Relaxed structures: Pt3Ag

In Pt3Ag, every Ag atom was replaced by Ni, Zn, Ga or In. Each began in the structure of Pt3Ag, and the atoms and the lattice relaxed within its symmetry.

Pt3Ag (Pm-3m), relaxed in LDA (VASP):
{"group": "Pm-3m", "cell": {"a": 3.918}, "sites": [["Ag", "1a", 0, 0, 0], ["Pt", "3c", 0, 0.5, 0.5]]}

Pt3Ni (Pm-3m), spin-polarized, relaxed in LDA (VASP):
{"group": "Pm-3m", "cell": {"a": 3.804}, "sites": [["Ni", "1a", 0, 0, 0], ["Pt", "3c", 0, 0.5, 0.5]]}

Pt3Ni (Pm-3m), spin-polarized, relaxed in BLYP (SIESTA):
{"group": "Pm-3m", "cell": {"a": 3.953}, "sites": [["Ni", "1a", 0, 0, 0], ["Pt", "3c", 0, 0.5, 0.5]]}

Pt3Zn (Pm-3m), relaxed in LDA (VASP):
{"group": "Pm-3m", "cell": {"a": 3.856}, "sites": [["Pt", "3c", 0, 0.5, 0.5], ["Zn", "1a", 0, 0, 0]]}

Pt3Zn (Pm-3m), relaxed in BLYP (SIESTA):
{"group": "Pm-3m", "cell": {"a": 4.0}, "sites": [["Pt", "3c", 0, 0.5, 0.5], ["Zn", "1a", 0, 0, 0]]}

Pt3Ga (Pm-3m), unstable to distortion according to a learned potential, relaxed in LDA (VASP):
{"group": "Pm-3m", "cell": {"a": 3.871}, "sites": [["Ga", "1a", 0, 0, 0], ["Pt", "3c", 0, 0.5, 0.5]]}

Pt3Ga (Pm-3m), unstable to distortion according to a learned potential, relaxed in BLYP (SIESTA):
{"group": "Pm-3m", "cell": {"a": 4.03}, "sites": [["Ga", "1a", 0, 0, 0], ["Pt", "3c", 0, 0.5, 0.5]]}

Pt3In (Pm-3m), relaxed in LDA (VASP):
{"group": "Pm-3m", "cell": {"a": 3.973}, "sites": [["In", "1a", 0, 0, 0], ["Pt", "3c", 0, 0.5, 0.5]]}

Pt3In (Pm-3m), relaxed in BLYP (SIESTA):
{"group": "Pm-3m", "cell": {"a": 4.138}, "sites": [["In", "1a", 0, 0, 0], ["Pt", "3c", 0, 0.5, 0.5]]}

Pt3In (Pm-3m), held on the lattice of Pt3Ag, relaxed in LDA (VASP):
{"group": "Pm-3m", "cell": {"a": 3.918}, "sites": [["In", "1a", 0, 0, 0], ["Pt", "3c", 0, 0.5, 0.5]]}

Pt3In (Pm-3m), held on the lattice of Pt3Ag, relaxed in BLYP (SIESTA):
{"group": "Pm-3m", "cell": {"a": 4.087}, "sites": [["In", "1a", 0, 0, 0], ["Pt", "3c", 0, 0.5, 0.5]]}
